Computed properties of H8Mn3P2O12 (P21/c)

This crystal was modelled from H8Fe3P2O12 (P21/c) by replacing Fe by Mn.

Method
The geometry is from HSE06 (our DFT code, 420 eV cutoff) under symmetry constraints. Single-point runs followed with PBEsol+U (VASP; U = 3.9 eV on Mn d, U = 5.3 eV on Fe d, U = 4 eV on Co d, U = 6.4 eV on Ni d, U = 7.5 eV on Zn d). Values from r2SCAN (our DFT code) follow a separate relaxation.

Computing times, on virtual CPUs of a shared AMD EPYC server
Method | k-points | One run
HSE06 (our DFT code) | 2×4×2 | 3.2 min on 6 CPUs
r2SCAN (our DFT code) | 3×5×2 | 1.7 min on 4 CPUs
PBEsol+U (VASP) | 3×5×2 | not given
r2SCAN+rVV10 (our DFT code) | 3×5×2 | 57 s on 4 CPUs
TPSSh (VASP) | 2×3×1 | not given
PBEsol+DMFT (w2dynamics) | 8×4×4 | not given
One run is the wall time to compute the 50-atom cell from scratch, at fixed geometry with those k-points, plus any analysis of its bands, orbitals and charges, which differs between methods. Semilocal runs correct the energies, forces and stresses of HSE06 (our DFT code) for a coarse k-mesh, and a single run's time leaves them out. DMFT's k-points and times are for primitive cells, which can have fewer atoms, and one run covers its bands and all the iterations of its loop.

The formation energy's elemental references include antiferromagnetic fcc Mn and orthorhombic P. The HSE06 k-mesh is coarse, which can put its gap about 0.05 eV off. Bulk H8Mn3P2O12 was computed with parallel spins. At its relaxed geometry under PBEsol, the lower of two antiparallel starts ends about 20 meV per magnetic atom lower, so the moment, gap and stability given are not the ground state's.

Properties
Property | HSE06 | r2SCAN | PBEsol+U
Band gap (eV) | 4.71 | 2.97 | 3.35
Formation energy (eV/atom) | −1.709 | −1.716 | n/a
Spin moment per atom (μB) | 0.60 | 0.60 | 0.60
Volume per atom (Å³) | 9.46 | 9.27 | n/a

Dynamical mean-field theory (PBEsol+DMFT in w2dynamics; U = 6.8 eV and J = 0.76 eV on Mn d; a static U of 8 eV on O p and 2 eV on P p) describes the paramagnet at 600 K. Such results depend on U and J, and a gap is typically 0.6 eV off. The paramagnet is an insulator, whose gap is set by a wide band with few states. It has a gap of about 5.4 eV and unscreened d moments of up to 4.9 μB.

Stability
At 0 K, HSE06 finds no imaginary vibration at the zone centre.

Structure
The crystal is monoclinic, P21/c (No. 14), with a = 9.405 Å, b = 4.754 Å, c = 10.728 Å, β = 99.7°. Its sites are H 4e (0.052, 0.579, 0.1473), 4e (0.090, 0.794, 0.2619), 4e (0.384, 0.431, 0.3290), 4e (0.568, 0.203, 0.0945); O 4e (0.202, 0.217, 0.0304), 4e (0.904, 0.359, 0.0931), 4e (0.288, 0.143, 0.3290), 4e (0.353, 0.652, 0.0248), 4e (0.099, 0.760, 0.1712), 4e (0.553, 0.100, 0.1715); P 4e (0.236, 0.033, 0.4487); Mn 2a (0, 0, 0), 4e (0.331, 0.935, 0.1668).